Computed properties of LuZrN2 (P4/mmm)

This crystal was derived from YZrN2 (P4/mmm) by replacing Y by Lu.

Method
The geometry is from r2SCAN (VASP, 520 eV cutoff) under symmetry constraints. Values from the hybrid HSE06 (VASP), PBEsol (VASP) and the machine-learned potential PET-OMat-S follow a separate relaxation.

Computing times, on virtual CPUs of a shared Intel Xeon server
Method | k-points | One run
r2SCAN (VASP) | 12×12×8 | 3.4 min on 1 CPU
PBEsol (VASP) | 12×12×8 | 70 s on 1 CPU
r2SCAN+rVV10 (VASP) | 12×12×8 | 2.1 min on 2 CPUs
rMS-RPBEl (VASP) | 12×12×8 | 2.7 min on 1 CPU
HSE12 (VASP) | 10×10×8 | 24 min on 16 CPUs
HSE06 (VASP) | 10×10×8 | 31 min on 16 CPUs
PET-OMat-S | n/a | under 1 s on 1 CPU
One run is the wall time to compute the 4-atom cell from scratch, at fixed geometry with those k-points, plus any analysis of its bands, orbitals and charges, which differs between methods. HSE12 (VASP) takes its exact exchange from every second k-point along each axis. HSE06 (VASP) takes its exact exchange from every second k-point along each axis.

HSE06 tends to make a metal's bands too wide and its moments too large, so a GGA is often nearer to measurement. The density of states is a broadened average over interpolated bands, and can be 20% or more from the value at the Fermi level itself.

Structure
data_LuZrN2
_symmetry_space_group_name_H-M 'P4/mmm'
_symmetry_Int_Tables_number 123
_cell_length_a 3.291
_cell_length_b 3.291
_cell_length_c 4.65
_cell_angle_alpha 90
_cell_angle_beta 90
_cell_angle_gamma 90
loop_
_atom_site_label
_atom_site_fract_x
_atom_site_fract_y
_atom_site_fract_z
N1 0 0 0.5
N2 0.5 0.5 0
Lu1 0 0 0
Zr1 0.5 0.5 0.5

Properties
Property | Method and value
Formation energy (eV/atom) | r2SCAN gives −2.054, HSE06 gives −1.908, PBEsol gives −1.982, PET-OMat-S gives −1.890
Volume per atom (Å³) | r2SCAN gives 12.59, HSE06 gives 12.56, PBEsol gives 12.30, PET-OMat-S gives 12.65
Bulk modulus (GPa) | r2SCAN gives 227, PBEsol gives 230, PET-OMat-S gives 207
Density of states at E_F (states/eV per atom) | r2SCAN gives 0.21, HSE06 gives 0.17, PBEsol gives 0.22
Shear modulus (GPa) | r2SCAN gives 170, PBEsol gives 170, PET-OMat-S gives 150
Debye temperature from elasticity (K) | r2SCAN gives 591, PBEsol gives 590, PET-OMat-S gives 556
Highest phonon at Γ (cm⁻¹) | PET-OMat-S gives 485

It has no band gap in r2SCAN. It has none in HSE12 or HSE06 either.

Stability
At 0 K, local-orbital AM05 in the program SIESTA finds no imaginary vibration at the zone centre.